Relaxed structures: NbWS2Se2

The amount of Cl in NbWS2Se2 was varied, by putting it in place of one Se atom (next to 3 Nb) in cells of 24 and 12 atoms. In each cell the atoms and the lattice relaxed.

Cl substituting for Se (next to 3 Nb) in NbWS2Se2 (P3m1), 12.5% Cl, relaxed in PBE+D3(BJ) (VASP):
{"group": "P3m1", "cell": {"a": 6.547, "c": 12.387}, "sites": [["Cl", "1a", 0, 0, 0.1309], ["Nb", "1b", "1/3", "2/3", 0.2603], ["Nb", "3d", 0.3455, 0.1728, 0.2612], ["S", "1a", 0, 0, 0.3817], ["S", "1b", "1/3", "2/3", 0.6169], ["S", "3d", 0.0006, 0.5003, 0.3871], ["S", "3d", 0.3334, 0.1667, 0.6167], ["Se", "1b", "1/3", "2/3", 0.8764], ["Se", "3d", 0.0006, 0.5003, 0.1176], ["Se", "3d", 0.3329, 0.1664, 0.8765], ["W", "1a", 0, 0, 0.7388], ["W", "3d", 0.5, 0.0001, 0.7392]]}

Cl substituting for Se (next to 3 Nb) in NbWS2Se2 (P3m1), 25% Cl, relaxed in PBE+D3(BJ) (VASP):
12
Lattice="3.2586 0 0 -1.6293 2.822 0 0 0 24.7672" pbc="T T T"
Cl 1.629 0.941 1.537
Nb 0 1.881 3.213
S 1.629 0.941 4.774
S 0 1.881 7.636
W 1.629 0.941 9.153
Se 0 1.881 10.863
Se 1.629 0.941 13.851
Nb 0 1.881 15.612
S 1.629 0.941 17.167
S 0 1.881 20.014
W 1.629 0.941 21.541
Se 0 1.881 23.243
